TaCoGe (P-43m)

TaCoGe was derived from TaCoGe (F-43m) by rearranging the Ge and Ta atoms into a pattern of space group P-43m.

Method
VASP relaxed the cell in r2SCAN, with PBE PAW potentials (Co, Ge_d, Ta_pv), a 500 eV cutoff, Gaussian smearing of 0.1 eV. That geometry also served for HLE17 (VASP). A copy was also relaxed with PBEsol (VASP) and the machine-learned potential MACE-MPA-0.

Computing times, on virtual CPUs of a shared Intel Xeon server
Method | k-points | One run
r2SCAN (VASP) | 6×6×6 | not given
r2SCAN (GPAW) | 6×6×6 | 7.6 min on 8 CPUs
PBEsol (VASP) | 6×6×6 | not given
HLE17 (VASP) | 6×6×6 | not given
HSE06 (VASP) | 4×4×4 | not given
MACE-MPA-0 | n/a | under 1 s on 1 CPU
PBEsol+DMFT (w2dynamics) | 8×8×8 | not given
One run is the wall time to compute the 12-atom cell from scratch, at fixed geometry with those k-points, plus any analysis of its bands, orbitals and charges, which differs between methods. DMFT's k-points and times are for primitive cells, which can have fewer atoms, and one run covers its bands and all the iterations of its loop.

The properties listed below are for a state with no moment on Co. HLE17 is the meta-GGA TPSS with its exchange raised by a quarter and its correlation halved, for band gaps. The density of states is a broadened average over interpolated bands, and can be 20% or more from the value at the Fermi level itself.

Structure
The crystal is cubic (P-43m). Its primitive cell in POSCAR format:
TaCoGe
1.0
0 0 5.7697
5.7697 0 0
0 5.7697 0
Co Ge Ta
4 4 4
Direct
0.7582 0.7582 0.7418
0.7582 0.2418 0.2582
0.2418 0.7582 0.2582
0.2418 0.2418 0.7418
0.5 0.5 0.5
0.5 0 0
0 0.5 0
0.5 0.5 0
0 0 0.5
0 0 0
0 0.5 0.5
0.5 0 0.5

Properties
Method | Formation energy (eV/atom) | Volume per atom (Å³) | Bulk modulus (GPa) | Density of states within 0.4 eV of E_F (states/eV per atom)
r2SCAN | −0.068 | 16.01 | n/a | 0.46
PBEsol | −0.154 | 15.79 | n/a | 0.59
MACE-MPA-0 | −0.136 | 16.12 | 153 | n/a
HLE17 | n/a | n/a | n/a | 0.78

It has no band gap in r2SCAN, and the states at the Fermi level are mainly Co d and Ta d. Dynamical mean-field theory (PBEsol+DMFT in w2dynamics; U = 7.3 eV and J = 0.88 eV on Co d) describes the paramagnet at 600 K. Such results depend on U and J. The paramagnet is a Fermi liquid. It has a mass enhancement of 1.1 and no large unscreened d moment.

Stability
At 0 K, MACE-MPA-0 finds no imaginary vibration at the zone centre. In r2SCAN another ordering, of space group F-43m, lies 420 meV/atom lower.